Relaxed structures: HfZr3O8

A uniaxial stress strained HfZr3O8 along [001]. Positive strain is tensile. The atoms and the rest of the lattice relaxed, so that the only stress is the imposed one.

HfZr3O8 (P-4m2), +1.2% uniaxial strain along [001], relaxed in PBE (Quantum ESPRESSO):
{"group": "P-4m2", "cell": {"a": 3.612, "c": 10.676}, "sites": [["Hf", "1a", 0, 0, 0], ["O", "2g", 0, 0.5, 0.154], ["O", "2g", 0, 0.5, 0.4048], ["O", "2g", 0, 0.5, 0.6553], ["O", "2g", 0, 0.5, 0.9056], ["Zr", "1d", 0, 0, 0.5], ["Zr", "2f", 0.5, 0.5, 0.2495]]}

HfZr3O8 (P-4m2), +2.4% uniaxial strain along [001], relaxed in PBE (Quantum ESPRESSO):
{"group": "P-4m2", "cell": {"a": 3.608, "c": 10.802}, "sites": [["Hf", "1a", 0, 0, 0], ["O", "2g", 0, 0.5, 0.1556], ["O", "2g", 0, 0.5, 0.4064], ["O", "2g", 0, 0.5, 0.6569], ["O", "2g", 0, 0.5, 0.9072], ["Zr", "1d", 0, 0, 0.5], ["Zr", "2f", 0.5, 0.5, 0.2494]]}

HfZr3O8 (P-4m2), +3.6% uniaxial strain along [001], relaxed in PBE (Quantum ESPRESSO):
{"group": "P-4m2", "cell": {"a": 3.605, "c": 10.929}, "sites": [["Hf", "1a", 0, 0, 0], ["O", "2g", 0, 0.5, 0.1572], ["O", "2g", 0, 0.5, 0.4081], ["O", "2g", 0, 0.5, 0.6587], ["O", "2g", 0, 0.5, 0.9089], ["Zr", "1d", 0, 0, 0.5], ["Zr", "2f", 0.5, 0.5, 0.2494]]}

HfZr3O8 (P-4m2), +3.6% uniaxial strain along [001], other dimensions held, relaxed in PBE (Quantum ESPRESSO):
{"group": "P-4m2", "cell": {"a": 3.614, "c": 10.929}, "sites": [["Hf", "1a", 0, 0, 0], ["O", "2g", 0, 0.5, 0.1575], ["O", "2g", 0, 0.5, 0.4084], ["O", "2g", 0, 0.5, 0.659], ["O", "2g", 0, 0.5, 0.9092], ["Zr", "1d", 0, 0, 0.5], ["Zr", "2f", 0.5, 0.5, 0.2494]]}
